Relaxed structures: YIrZn

Films of YIrZn with (100) faces were cut to different thicknesses. Each has the bulk's composition, and bare surfaces. Indices refer to the conventional cell of the ordered crystal (Cmcm). The in-plane lattice was held at the bulk's, and all atoms relaxed.

YIrZn (Cmcm), relaxed in PBEsol:
{"group": "Cmcm", "cell": {"a": 4.121, "b": 9.797, "c": 5.468}, "sites": [["Ir", "4c", 0, 0.4146, 0.25], ["Y", "4c", 0, 0.2889, 0.75], ["Zn", "4a", 0, 0, 0]]}

The (100) surface of YIrZn (Cmcm), 4.1 Å film, relaxed in r2SCAN:
12
Lattice="5.5405 0 0 0 9.8947 0 0 0 15.0626" pbc="T T F"
Zn 0 4.947 5.895
Zn 2.77 4.947 5.895
Y 1.385 1.702 6.559
Y 4.155 8.193 6.559
Ir 4.155 0.879 7.335
Ir 1.385 9.016 7.335
Ir 1.385 4.068 7.727
Ir 4.155 5.826 7.727
Y 4.155 3.246 8.504
Y 1.385 6.649 8.504
Zn 0 0 9.167
Zn 2.77 0 9.167

The (100) surface of YIrZn (Cmcm), 4.1 Å film, relaxed in PBEsol:
12
Lattice="5.4683 0 0 0 9.7968 0 0 0 15.0626" pbc="T T F"
Zn 0 4.898 6.07
Zn 2.734 4.898 6.07
Y 1.367 1.72 6.51
Y 4.101 8.077 6.51
Ir 4.101 0.919 7.147
Ir 1.367 8.878 7.147
Ir 1.367 3.98 7.916
Ir 4.101 5.817 7.916
Y 4.101 3.179 8.553
Y 1.367 6.618 8.553
Zn 0 0 8.993
Zn 2.734 0 8.993

The (100) surface of YIrZn (Cmcm), 6.2 Å film, relaxed in r2SCAN:
18
Lattice="5.5405 0 0 0 9.8947 0 0 0 17.1252" pbc="T T F"
Y 1.385 1.864 6.367
Y 4.155 8.031 6.367
Ir 4.155 0.845 6.59
Ir 1.385 9.05 6.59
Zn 0 4.947 6.762
Zn 2.77 4.947 6.762
Zn 0 0 8.563
Zn 2.77 0 8.563
Y 4.155 2.742 8.563
Ir 1.385 3.804 8.563
Ir 4.155 6.09 8.563
Y 1.385 7.153 8.563
Zn 0 4.947 10.363
Zn 2.77 4.947 10.363
Ir 4.155 0.845 10.535
Ir 1.385 9.05 10.535
Y 1.385 1.864 10.758
Y 4.155 8.031 10.758

The (100) surface of YIrZn (Cmcm), 6.2 Å film, relaxed in PBEsol:
18
Lattice="5.4683 0 0 0 9.7968 0 0 0 17.1252" pbc="T T F"
Y 1.367 1.861 6.382
Y 4.101 7.936 6.382
Ir 4.101 0.84 6.588
Ir 1.367 8.957 6.588
Zn 0 4.898 6.731
Zn 2.734 4.898 6.731
Zn 0 0 8.563
Zn 2.734 0 8.563
Y 4.101 2.732 8.563
Ir 1.367 3.777 8.563
Ir 4.101 6.02 8.563
Y 1.367 7.065 8.563
Zn 0 4.898 10.394
Zn 2.734 4.898 10.394
Ir 4.101 0.84 10.537
Ir 1.367 8.957 10.537
Y 1.367 1.861 10.743
Y 4.101 7.936 10.743

The (100) surface of YIrZn (Cmcm), 8.3 Å film, relaxed in r2SCAN:
24
Lattice="5.5405 0 0 0 9.8947 0 0 0 19.1877" pbc="T T F"
Y 1.385 1.901 6.391
Y 4.155 7.994 6.391
Zn 0 4.947 6.527
Zn 2.77 4.947 6.527
Ir 4.155 0.734 6.792
Ir 1.385 9.16 6.792
Ir 1.385 3.94 8.382
Ir 4.155 5.955 8.382
Y 4.155 2.825 8.508
Y 1.385 7.069 8.508
Zn 0 0 8.786
Zn 2.77 0 8.786
Zn 0 4.947 10.402
Zn 2.77 4.947 10.402
Y 1.385 2.122 10.68
Y 4.155 7.773 10.68
Ir 4.155 1.007 10.806
Ir 1.385 8.888 10.806
Ir 1.385 4.213 12.395
Ir 4.155 5.682 12.395
Zn 0 0 12.66
Zn 2.77 0 12.66
Y 4.155 3.047 12.797
Y 1.385 6.848 12.797

The (100) surface of YIrZn (Cmcm), 8.3 Å film, relaxed in PBEsol:
24
Lattice="5.4683 0 0 0 9.7968 0 0 0 19.1877" pbc="T T F"
Y 1.367 1.897 6.403
Y 4.101 7.9 6.403
Zn 0 4.898 6.514
Zn 2.734 4.898 6.514
Ir 4.101 0.74 6.772
Ir 1.367 9.057 6.772
Ir 1.367 3.911 8.402
Ir 4.101 5.886 8.402
Y 4.101 2.81 8.515
Y 1.367 6.987 8.515
Zn 0 0 8.767
Zn 2.734 0 8.767
Zn 0 4.898 10.42
Zn 2.734 4.898 10.42
Y 1.367 2.089 10.673
Y 4.101 7.708 10.673
Ir 4.101 0.988 10.786
Ir 1.367 8.809 10.786
Ir 1.367 4.159 12.415
Ir 4.101 5.638 12.415
Zn 0 0 12.673
Zn 2.734 0 12.673
Y 4.101 3.001 12.785
Y 1.367 6.796 12.785
